Relaxed structures: CaPtAuAl2

One point defect at a time was put into CaPtAuAl2: Al vacancy (5-fold site); Au-on-Ca antisite; Al interstitial. The perfect cell has 30 atoms. Its lattice was held, and the atoms relaxed.

A neutral Al vacancy (5-fold site) in CaPtAuAl2 (P4/nmm), 30-atom cell, relaxed in r2SCAN:
{"group": "Cmm2", "cell": {"a": 6.106, "b": 18.318, "c": 10.418}, "sites": [["Al", "2b", 0, 0.5, 0.1313], ["Al", "4c", 0.25, 0.25, 0.5039], ["Al", "4e", 0, 0.166, 0.1343], ["Al", "4e", 0, 0.3373, 0.8719], ["Al", "8f", 0.2443, 0.4151, 0.4984], ["Au", "4c", 0.25, 0.25, 0.0012], ["Au", "8f", 0.2362, 0.0784, 0.9973], ["Ca", "2a", 0, 0, 0.2544], ["Ca", "2b", 0, 0.5, 0.7494], ["Ca", "4e", 0, 0.1627, 0.7498], ["Ca", "4e", 0, 0.3324, 0.2514], ["Pt", "2a", 0, 0, 0.6134], ["Pt", "2b", 0, 0.5, 0.3678], ["Pt", "4e", 0, 0.1674, 0.3712], ["Pt", "4e", 0, 0.3336, 0.635]]}

A neutral Al vacancy (5-fold site) in CaPtAuAl2 (P4/nmm), 30-atom cell, relaxed in PBEsol:
{"group": "Cmm2", "cell": {"a": 6.055, "b": 18.165, "c": 10.447}, "sites": [["Al", "2b", 0, 0.5, 0.1308], ["Al", "4c", 0.25, 0.25, 0.5037], ["Al", "4e", 0, 0.166, 0.1349], ["Al", "4e", 0, 0.3368, 0.8705], ["Al", "8f", 0.2469, 0.4164, 0.4995], ["Au", "4c", 0.25, 0.25, 0.0012], ["Au", "8f", 0.2353, 0.0782, 0.995], ["Ca", "2a", 0, 0, 0.2526], ["Ca", "2b", 0, 0.5, 0.7503], ["Ca", "4e", 0, 0.1636, 0.7494], ["Ca", "4e", 0, 0.333, 0.2523], ["Pt", "2a", 0, 0, 0.623], ["Pt", "2b", 0, 0.5, 0.3669], ["Pt", "4e", 0, 0.1669, 0.3712], ["Pt", "4e", 0, 0.3342, 0.6343]]}

A neutral Au-on-Ca antisite in CaPtAuAl2 (P4/nmm), 30-atom cell, relaxed in r2SCAN:
{"group": "Cmm2", "cell": {"a": 6.106, "b": 18.318, "c": 10.418}, "sites": [["Al", "2a", 0, 0, 0.8716], ["Al", "2b", 0, 0.5, 0.1315], ["Al", "4c", 0.25, 0.25, 0.495], ["Al", "4e", 0, 0.1634, 0.1372], ["Al", "4e", 0, 0.3297, 0.8574], ["Al", "8f", 0.2479, 0.0797, 0.4975], ["Au", "2a", 0, 0, 0.3207], ["Au", "4c", 0.25, 0.25, 0.9999], ["Au", "8f", 0.2456, 0.4146, 0.996], ["Ca", "2b", 0, 0.5, 0.7475], ["Ca", "4e", 0, 0.1651, 0.7413], ["Ca", "4e", 0, 0.3311, 0.2517], ["Pt", "2a", 0, 0, 0.6371], ["Pt", "2b", 0, 0.5, 0.3664], ["Pt", "4e", 0, 0.1638, 0.3716], ["Pt", "4e", 0, 0.3352, 0.6214]]}

A neutral Au-on-Ca antisite in CaPtAuAl2 (P4/nmm), 30-atom cell, relaxed in PBEsol:
{"group": "Cmm2", "cell": {"a": 6.055, "b": 18.165, "c": 10.447}, "sites": [["Al", "2a", 0, 0, 0.8694], ["Al", "2b", 0, 0.5, 0.1331], ["Al", "4c", 0.25, 0.25, 0.4952], ["Al", "4e", 0, 0.1615, 0.1379], ["Al", "4e", 0, 0.3294, 0.858], ["Al", "8f", 0.2484, 0.08, 0.4977], ["Au", "2a", 0, 0, 0.3164], ["Au", "4c", 0.25, 0.25, 0.0022], ["Au", "8f", 0.245, 0.4151, 0.9951], ["Ca", "2b", 0, 0.5, 0.7467], ["Ca", "4e", 0, 0.1651, 0.7409], ["Ca", "4e", 0, 0.3306, 0.2523], ["Pt", "2a", 0, 0, 0.6361], ["Pt", "2b", 0, 0.5, 0.3663], ["Pt", "4e", 0, 0.1636, 0.371], ["Pt", "4e", 0, 0.3349, 0.6231]]}
